Relaxed structures: Mg6HgSn

In Mg6HgSn, one Sn atom in 4 was replaced by Zn, Ga or As. All runs used one cell of 32 atoms, in which the atoms and the lattice relaxed.

Mg6HgSn (P4/mmm), relaxed in PBE (VASP):
{"group": "P4/mmm", "cell": {"a": 4.413, "c": 9.1}, "sites": [["Hg", "1b", 0, 0, 0.5], ["Mg", "1c", 0.5, 0.5, 0], ["Mg", "1d", 0.5, 0.5, 0.5], ["Mg", "4i", 0, 0.5, 0.2541], ["Sn", "1a", 0, 0, 0]]}

Zn substituting for Sn in Mg6HgSn (P4/mmm), 1 in 4, relaxed in PBE (VASP):
{"group": "I4/mmm", "cell": {"a": 8.881, "c": 17.767}, "sites": [["Hg", "4d", 0, 0.5, 0.25], ["Hg", "4e", 0, 0, 0.2504], ["Mg", "8f", 0.25, 0.25, 0.25], ["Mg", "8h", 0.2442, 0.2442, 0], ["Mg", "16n", 0, 0.2455, 0.1253], ["Mg", "16n", 0, 0.2515, 0.3733], ["Sn", "2b", 0, 0, 0.5], ["Sn", "4c", 0, 0.5, 0], ["Zn", "2a", 0, 0, 0]]}

Ga substituting for Sn in Mg6HgSn (P4/mmm), 1 in 4, relaxed in PBE (VASP):
{"group": "I4/mmm", "cell": {"a": 8.875, "c": 17.824}, "sites": [["Ga", "2a", 0, 0, 0], ["Hg", "4d", 0, 0.5, 0.25], ["Hg", "4e", 0, 0, 0.2504], ["Mg", "8f", 0.25, 0.25, 0.25], ["Mg", "8h", 0.245, 0.245, 0], ["Mg", "16n", 0, 0.2463, 0.1257], ["Mg", "16n", 0, 0.2511, 0.3733], ["Sn", "2b", 0, 0, 0.5], ["Sn", "4c", 0, 0.5, 0]]}

As substituting for Sn in Mg6HgSn (P4/mmm), 1 in 4, relaxed in PBE (VASP):
{"group": "I4/mmm", "cell": {"a": 8.788, "c": 18.093}, "sites": [["As", "2a", 0, 0, 0], ["Hg", "4d", 0, 0.5, 0.25], ["Hg", "4e", 0, 0, 0.2498], ["Mg", "8f", 0.25, 0.25, 0.25], ["Mg", "8h", 0.2467, 0.2467, 0], ["Mg", "16n", 0, 0.2481, 0.1267], ["Mg", "16n", 0, 0.2505, 0.3736], ["Sn", "2b", 0, 0, 0.5], ["Sn", "4c", 0, 0.5, 0]]}
